Mo6PbSn (Pm-3)

Mo6PbSn was derived from Nb6PbSn (Pm-3; itself made from Nb3Sn by substitution) by replacing Nb by Mo.

Structure relaxed by PBE in the program VASP. Relaxed separately: the machine-learned potential PET-OMAD-S.

Computing times, on virtual CPUs of a shared server
Method | k-points | One run
PBE (VASP) | 7×7×7 | 94 s on 1 CPU
SCAN (VASP) | 7×7×7 | 3.6 min on 2 CPUs
PET-OMAD-S | n/a | under 1 s on 1 CPU
One run is the wall time to compute the 8-atom cell from scratch, at fixed geometry with those k-points, plus any analysis of its bands, orbitals and charges, which differs between methods.

The density of states is a broadened average over interpolated bands, and can be 20% or more from the value at the Fermi level itself.

data_Mo6PbSn
_symmetry_space_group_name_H-M 'Pm-3'
_symmetry_Int_Tables_number 200
_cell_length_a 5.15
_cell_length_b 5.15
_cell_length_c 5.15
_cell_angle_alpha 90
_cell_angle_beta 90
_cell_angle_gamma 90
loop_
_atom_site_label
_atom_site_fract_x
_atom_site_fract_y
_atom_site_fract_z
Mo1 0 0.2463 0.5
Sn1 0 0 0
Pb1 0.5 0.5 0.5

Property | Method and value
Formation energy (eV/atom) | PBE gives 0.257, PET-OMAD-S gives 0.216
Volume per atom (Å³) | PBE gives 17.08, PET-OMAD-S gives 16.50
Bulk modulus (GPa) | PET-OMAD-S gives 220
Density of states at E_F (states/eV per atom) | PBE gives 0.62

It has no band gap in PBE, and the states at the Fermi level are mainly Mo d.

At 0 K, PET-OMAD-S finds no imaginary vibration in a supercell of 64 atoms. In PBE it is unstable against its elements.